Crystal record: Li2MgMnF7 (Ima2)

The starting structure is that of Na2MgAlF7 (Ima2), with Al replaced by Mn, and Na replaced by Li.

VASP relaxed the atoms and the lattice in PBE+U, with PBE PAW potentials (Li_sv, F, Mg, Mn_pv), a 520 eV cutoff, Gaussian smearing of 0.05 eV, U = 3.9 eV on Mn d and 4×4×4 k-points along the computed cell's own vectors. r2SCAN was run once at that geometry, with no U, from the same starting spins. The spins are collinear and spin–orbit coupling is left out, so no moment has an orbital part. An atom's moment is the part within a sphere round it, so the atoms' moments needn't add up to the cell's. In a test, such moments on V to Ni lay typically 0.2 to 0.4 μB from measured ordered moments. In a test, a search of spin orders like the one below ended with antiparallel spins for three in four known antiferromagnets, and with parallel ones for seven in eight ferromagnets.

Computing times, on virtual CPUs of a shared Intel Xeon server
Method | k-points | Work | Runs | Total CPU time
PBE+U (VASP) | 4×4×4 | 1 cell of 22 atoms, relaxed | 3 | 88 min
r2SCAN (VASP) | 4×4×4 | 1 cell of 22 atoms, fixed geometry | 1 | 57 min
A total includes any relaxation, mostly from another method's geometry, and further runs for band edges, spin states, other properties or references, whose cells and meshes can differ.

The atoms moved far, or the cell changed much in shape, as it relaxed. So its bonds may not be those of the starting structure. The PBE+U formation energy is against the pure elements, each relaxed by the same method but with no U on Mn. It includes the fitted corrections of Wang et al. (2021) that the Materials Project uses: −0.462 eV for each F and −1.668 eV for each Mn. In a test on known compounds, such values lay typically 0.05 eV per atom from measured enthalpies, and over 0.18 in one case of ten. It doesn't show whether the crystal is stable against other compounds.

The crystal is orthorhombic, Ima2 (No. 46), with a = 10.493 Å, b = 6.992 Å, c = 7.385 Å. These and the sites are of the conventional cell, and the computed one has 22 atoms.

Element | Site | Position | Spin moment in PBE+U (μB) | Spin moment in r2SCAN (μB)
Li | 4b | 1/4, 0.3576, 0.3491 | 0.00 | 0.00
Li | 4a | 0, 0, 0.9721 | 0.00 | 0.00
F | 8c | 0.1196, 0.5629, 0.0658 | 0.00 | 0.01
F | 8c | 0.6141, 0.0616, 0.1944 | 0.00 | 0.00
F | 4b | 1/4, 0.6324, 0.3832 | 0.00 | 0.00
F | 8c | 0.0819, 0.2810, 0.3889 | 0.05 | 0.06
Mg | 4b | 3/4, 0.2488, 0.1345 | 0.00 | 0.00
Mn | 4a | 0, 0, 0.3878 | 3.81 | 3.74

Property | Method and value
Net spin moment of the 22-atom cell | PBE+U gives 8.00 μB, r2SCAN gives 8.00 μB
Formation energy | PBE+U gives −3.202 eV/atom
Volume | PBE+U gives 12.31 Å³ per atom

In PBE+U the state given has parallel spins, and a gap at the computed k-points. Its spins started with sizes of 5 μB on Mn. The crystal was first relaxed from a start with parallel spins, and one other pattern of signs was then tried at that geometry. The first state is the one given. The other had antiparallel spins that cancel, and lay within 1 meV per atom of Mn of it, above or below. So small a difference leaves the true order open. The relaxation kept the symmetry of the atoms and their starting spins. Any distortions of under 0.02 Å were then averaged out.